Nb4Mo2Si3Ge (Imma)

Nb4Mo2Si3Ge was modelled from Nb2MoSi2 (P4/mbm) by replacing 25% of the Si by Ge in an ordered pattern, then rearranging the Ge and Si atoms into a pattern of space group Imma.

How was it computed?
Our DFT code relaxed the cell in r2SCAN, with our DFT code's soft PAW datasets, plane waves to 500 eV, Gaussian smearing of 0.1 eV. That geometry also served for the hybrid HSE06 (our DFT code). A copy was also relaxed with PBEsol (our DFT code) and the machine-learned potential PET-OMat-S.

Computing times, on virtual CPUs of a shared AMD EPYC server
Method | k-points | One run
r2SCAN (our DFT code) | 5×5×5 | 90 s on 1 CPU
r2SCAN (VASP) | 5×5×5 | not given
PBEsol (our DFT code) | 5×5×5 | 70 s on 1 CPU
HSE06 (our DFT code) | 5×5×5 | 67 s on 12 CPUs
HISS (our DFT code) | 5×5×5 | 92 s on 12 CPUs
PET-OMat-S | n/a | under 1 s on 1 CPU
One run is the wall time to compute the 20-atom cell from scratch, at fixed geometry with those k-points, plus any analysis of its bands, orbitals and charges, which differs between methods.

HSE06 tends to make a metal's bands too wide and its moments too large, so a GGA is often nearer to measurement. The density of states is a broadened average over interpolated bands, and can be 20% or more from the value at the Fermi level itself. The k-mesh alone can make changes of about 3% in the density of states, so its trend here is hardly resolved.

What does the calculation predict?
Method | Formation energy (eV/atom) | Volume per atom (Å³) | Bulk modulus (GPa) | Density of states within 0.4 eV of E_F (states/eV per atom)
r2SCAN | −0.528 | 15.54 | n/a | 0.58
HSE06 | n/a | n/a | n/a | 0.48
PBEsol | −0.550 | 15.29 | n/a | 0.63
PET-OMat-S | −0.478 | 15.79 | 195 | n/a

It has no band gap in r2SCAN, and the states at the Fermi level are mainly Nb d and Mo d. It has none in HSE06 or HISS either.

What is known of its stability?
At 0 K, PET-OMat-S finds no imaginary vibration at the zone centre. In r2SCAN another ordering, of space group Immm, lies 3 meV/atom lower.

Where are the atoms?
The crystal is orthorhombic, Imma (No. 74), with a = 7.096 Å, b = 9.367 Å, c = 9.353 Å. Its sites are Ge 4e (0, 3/4, 0.118); Si 4e (0, 1/4, 0.618), 8h (0, 0.120, 0.248); Nb 8i (0.254, 1/4, 0.083), 8g (1/4, 0.078, 3/4); Mo 4b (0, 0, 1/2), 4a (0, 0, 0).